Li2ScSbS4 (C2/m)

Li2ScSbS4 was derived from Li2ScBiS4 (C2/m; itself made from LiScS2 by substitution) by replacing Bi by Sb.

r2SCAN: meta-GGA DFT (VASP), gave the structure
G0W0@PBE: many-body GW (VASP), at the r2SCAN geometry
PBE: plane-wave DFT (ABINIT), relaxed for itself

Computing times, on virtual CPUs of a shared server
Method | k-points | One run
r2SCAN (VASP) | 7×7×4 | not given
r2SCAN (GPAW) | 7×7×4 | 7.7 min on 8 CPUs
PBE (ABINIT) | 7×7×4 | not given
HSE06 (VASP) | 4×4×2 | not given
G0W0@PBE (VASP) | 3×3×2 | not given
One run is the wall time to compute the 8-atom cell from scratch, at fixed geometry with those k-points, plus any analysis of its bands, orbitals and charges, which differs between methods.

The G0W0@PBE gap is rough, as its k-mesh is coarse. The formation energy's elemental references include the S8 molecule.

Property | r2SCAN | G0W0@PBE | PBE
Band gap (eV) | 1.32 | 2.05 | 1.19
Formation energy (eV/atom) | −1.390 | n/a | −1.221
Volume per atom (Å³) | 19.12 | n/a | 19.39
Harmonic-mean electron mass (m_e) | 0.874 | n/a | 0.905
Harmonic-mean hole mass (m_e) | 0.59 | n/a | 0.60

In r2SCAN the gap is indirect; the valence edge is mainly S p and Sb s; the conduction edge is mainly Sc d.

At 0 K, the machine-learned potential MACE-MPA-0 finds no imaginary vibration in a supercell of 64 atoms.

data_Li2ScSbS4
_symmetry_space_group_name_H-M 'C2/m'
_symmetry_Int_Tables_number 12
_cell_length_a 12.407
_cell_length_b 3.773
_cell_length_c 6.639
_cell_angle_alpha 90
_cell_angle_beta 100.15
_cell_angle_gamma 90
loop_
_atom_site_label
_atom_site_fract_x
_atom_site_fract_y
_atom_site_fract_z
Li1 0.2523 0 0.2439
S1 0.8794 0 0.1185
S2 0.6256 0 0.3592
Sc1 0 0.5 0
Sb1 0 0 0.5

Li has 6 S at 2.65 to 2.80 Å; Sc has 6 S at 2.61 Å; Sb has 6 S at 2.71 to 2.72 Å.